Relaxed structures: Cd3ZnTe4

In Cd3ZnTe4, every Te atom was replaced by S or Se. Each began in the structure of Cd3ZnTe4, and the atoms and the lattice relaxed within its symmetry.

Cd3ZnTe4 (I-42m), relaxed in HSE06 (our DFT code):
{"group": "I-42m", "cell": {"a": 6.459, "c": 12.9}, "sites": [["Cd", "2a", 0, 0, 0], ["Cd", "4d", 0, 0.5, 0.25], ["Te", "8i", 0.2387, 0.2387, 0.6202], ["Zn", "2b", 0, 0, 0.5]]}

Cd3ZnTe4 (I-42m), relaxed in MS-PBEl (VASP):
{"group": "I-42m", "cell": {"a": 6.467, "c": 12.899}, "sites": [["Cd", "2a", 0, 0, 0], ["Cd", "4d", 0, 0.5, 0.25], ["Te", "8i", 0.238, 0.238, 0.6199], ["Zn", "2b", 0, 0, 0.5]]}

Cd3ZnTe4 (I-42m), relaxed in LDA (CP2K):
{"group": "I-42m", "cell": {"a": 6.345, "c": 12.667}, "sites": [["Cd", "2a", 0, 0, 0], ["Cd", "4d", 0, 0.5, 0.25], ["Te", "8i", 0.2377, 0.2377, 0.6197], ["Zn", "2b", 0, 0, 0.5]]}

Cd3ZnSe4 (I-42m), relaxed in HSE06 (our DFT code):
{"group": "I-42m", "cell": {"a": 6.034, "c": 12.042}, "sites": [["Cd", "2a", 0, 0, 0], ["Cd", "4d", 0, 0.5, 0.25], ["Se", "8i", 0.2371, 0.2371, 0.6194], ["Zn", "2b", 0, 0, 0.5]]}

Cd3ZnSe4 (I-42m), relaxed in MS-PBEl (VASP):
{"group": "I-42m", "cell": {"a": 6.058, "c": 12.089}, "sites": [["Cd", "2a", 0, 0, 0], ["Cd", "4d", 0, 0.5, 0.25], ["Se", "8i", 0.2363, 0.2363, 0.6191], ["Zn", "2b", 0, 0, 0.5]]}
